Relaxed structures: Ta3Nb4C2N5

Hydrostatic pressure was applied to Ta3Nb4C2N5. The atoms and the lattice relaxed at each pressure.

Ta3Nb4C2N5 (R3m), unstable to distortion according to a learned potential, relaxed in PBEsol (VASP):
{"group": "R3m", "cell": {"a": 3.118, "c": 53.313}, "sites": [["C", "3a", 0, 0, 0.0002], ["C", "3a", 0, 0, 0.5705], ["N", "3a", 0, 0, 0.142], ["N", "3a", 0, 0, 0.2864], ["N", "3a", 0, 0, 0.4287], ["N", "3a", 0, 0, 0.7162], ["N", "3a", 0, 0, 0.8566], ["Nb", "3a", 0, 0, 0.3562], ["Nb", "3a", 0, 0, 0.4986], ["Nb", "3a", 0, 0, 0.7856], ["Nb", "3a", 0, 0, 0.9267], ["Ta", "3a", 0, 0, 0.0728], ["Ta", "3a", 0, 0, 0.2149], ["Ta", "3a", 0, 0, 0.6445]]}

Ta3Nb4C2N5 (R3m), at 4 GPa, relaxed in r2SCAN (VASP):
{"group": "R3m", "cell": {"a": 3.127, "c": 53.503}, "sites": [["C", "3a", 0, 0, 0], ["C", "3a", 0, 0, 0.5705], ["N", "3a", 0, 0, 0.1419], ["N", "3a", 0, 0, 0.2865], ["N", "3a", 0, 0, 0.4285], ["N", "3a", 0, 0, 0.7165], ["N", "3a", 0, 0, 0.8568], ["Nb", "3a", 0, 0, 0.3558], ["Nb", "3a", 0, 0, 0.4985], ["Nb", "3a", 0, 0, 0.7855], ["Nb", "3a", 0, 0, 0.9264], ["Ta", "3a", 0, 0, 0.0731], ["Ta", "3a", 0, 0, 0.2153], ["Ta", "3a", 0, 0, 0.6448]]}

Ta3Nb4C2N5 (R3m), at 4 GPa, relaxed in PBEsol (VASP):
{"group": "R3m", "cell": {"a": 3.106, "c": 53.092}, "sites": [["C", "3a", 0, 0, 0.0002], ["C", "3a", 0, 0, 0.5706], ["N", "3a", 0, 0, 0.1421], ["N", "3a", 0, 0, 0.2863], ["N", "3a", 0, 0, 0.4287], ["N", "3a", 0, 0, 0.7161], ["N", "3a", 0, 0, 0.8566], ["Nb", "3a", 0, 0, 0.3563], ["Nb", "3a", 0, 0, 0.4987], ["Nb", "3a", 0, 0, 0.7856], ["Nb", "3a", 0, 0, 0.9268], ["Ta", "3a", 0, 0, 0.0728], ["Ta", "3a", 0, 0, 0.2148], ["Ta", "3a", 0, 0, 0.6444]]}

Ta3Nb4C2N5 (R3m), at 8 GPa, relaxed in r2SCAN (VASP):
{"group": "R3m", "cell": {"a": 3.115, "c": 53.277}, "sites": [["C", "3a", 0, 0, 0.4295], ["C", "3a", 0, 0, 0.9999], ["N", "3a", 0, 0, 0.1432], ["N", "3a", 0, 0, 0.2836], ["N", "3a", 0, 0, 0.5715], ["N", "3a", 0, 0, 0.7135], ["N", "3a", 0, 0, 0.8581], ["Nb", "3a", 0, 0, 0.0735], ["Nb", "3a", 0, 0, 0.2145], ["Nb", "3a", 0, 0, 0.5015], ["Nb", "3a", 0, 0, 0.6441], ["Ta", "3a", 0, 0, 0.3553], ["Ta", "3a", 0, 0, 0.7848], ["Ta", "3a", 0, 0, 0.927]]}

Ta3Nb4C2N5 (R3m), at 8 GPa, relaxed in PBEsol (VASP):
{"group": "R3m", "cell": {"a": 3.094, "c": 52.893}, "sites": [["C", "3a", 0, 0, 0.0002], ["C", "3a", 0, 0, 0.5706], ["N", "3a", 0, 0, 0.1421], ["N", "3a", 0, 0, 0.2863], ["N", "3a", 0, 0, 0.4287], ["N", "3a", 0, 0, 0.716], ["N", "3a", 0, 0, 0.8566], ["Nb", "3a", 0, 0, 0.3564], ["Nb", "3a", 0, 0, 0.4987], ["Nb", "3a", 0, 0, 0.7857], ["Nb", "3a", 0, 0, 0.9269], ["Ta", "3a", 0, 0, 0.0727], ["Ta", "3a", 0, 0, 0.2148], ["Ta", "3a", 0, 0, 0.6443]]}

Ta3Nb4C2N5 (R3m), at 12 GPa, relaxed in r2SCAN (VASP):
{"group": "R3m", "cell": {"a": 3.104, "c": 53.069}, "sites": [["C", "3a", 0, 0, 0.0001], ["C", "3a", 0, 0, 0.5705], ["N", "3a", 0, 0, 0.142], ["N", "3a", 0, 0, 0.2864], ["N", "3a", 0, 0, 0.4285], ["N", "3a", 0, 0, 0.7163], ["N", "3a", 0, 0, 0.8567], ["Nb", "3a", 0, 0, 0.356], ["Nb", "3a", 0, 0, 0.4985], ["Nb", "3a", 0, 0, 0.7855], ["Nb", "3a", 0, 0, 0.9266], ["Ta", "3a", 0, 0, 0.073], ["Ta", "3a", 0, 0, 0.2152], ["Ta", "3a", 0, 0, 0.6447]]}

Ta3Nb4C2N5 (R3m), at 12 GPa, relaxed in PBEsol (VASP):
{"group": "R3m", "cell": {"a": 3.082, "c": 52.709}, "sites": [["C", "3a", 0, 0, 0.4294], ["C", "3a", 0, 0, 0.9998], ["N", "3a", 0, 0, 0.1434], ["N", "3a", 0, 0, 0.284], ["N", "3a", 0, 0, 0.5713], ["N", "3a", 0, 0, 0.7137], ["N", "3a", 0, 0, 0.8579], ["Nb", "3a", 0, 0, 0.073], ["Nb", "3a", 0, 0, 0.2143], ["Nb", "3a", 0, 0, 0.5012], ["Nb", "3a", 0, 0, 0.6435], ["Ta", "3a", 0, 0, 0.3558], ["Ta", "3a", 0, 0, 0.7853], ["Ta", "3a", 0, 0, 0.9274]]}
